Computed properties of HfMoSi (Ima2)

This crystal was modelled from HfWSi (Ima2; itself made from Ta2Si by substitution) by replacing W by Mo.

PBEsol: plane-wave DFT (VASP), gave the structure
PET-OMAD-S: machine-learned potential, relaxed for itself

Computing times, on virtual CPUs of a shared server
Method | k-points | One run
PBEsol (VASP) | 10×10×10 | 3.2 min on 1 CPU
LAK (VASP) | 10×10×10 | 3.2 min on 4 CPUs
PET-OMAD-S | n/a | under 1 s on 1 CPU
One run is the wall time to compute the 6-atom cell from scratch, at fixed geometry with those k-points, plus any analysis of its bands, orbitals and charges, which differs between methods.

The plasma energy is the unscreened one, from the bands' slopes on the Fermi surface, which was sampled on a fine grid of its own, and not on the k-mesh. It is not the plasmon's energy, which is shifted by transitions between bands. Among metals that have been measured, Drude fits to optical data mostly come within 10% of such values for simple and noble metals. They are up to about 40% lower for transition metals and their compounds, and lower still for strongly correlated ones. The mean over directions is a root mean square. Spin-orbit coupling can matter with Hf: in tests on metals with 5d elements, it lowered the plasma energy by 5% typically and 17% at most. The product ρλ of resistivity and mean free path follows from the Fermi surface alone, which was sampled on a fine grid of its own, and not on the k-mesh. It assumes one mean free path λ for all electrons, and gives neither ρ nor λ by itself. The smaller it is, the less resistivity a thin film's or wire's surfaces add. As a guide to real films it is rough: among metals that have been measured, fits to resistivity against thickness match it for some, and are larger for most, at times tenfold. The mean over directions is a harmonic one. Spin-orbit coupling can matter with Hf: in tests on W and Pt, it raised ρλ by 10 to 25%.

Orthorhombic, Ima2 (No. 46), with a = 5.063 Å, b = 6.226 Å, c = 6.098 Å
Si 4a (0, 0, 0.262)
Hf 4b (1/4, 0.350, 0.402)
Mo 4b (1/4, 0.680, 0.086)

Property | PBEsol | PET-OMAD-S
Formation energy (eV/atom) | −0.594 | −0.585
Volume per atom (Å³) | 16.02 | 16.06
Drude plasma energy (mean over directions), in eV | 2.28 | n/a
Resistivity times mean free path, ρλ (mean over directions), in 10⁻¹⁶ Ω m² | 29.6 | n/a

It has no band gap in PBEsol, and the states at the Fermi level are mainly Mo d and Hf d.

At 0 K, PET-OMAD-S finds no imaginary vibration in a supercell of 48 atoms.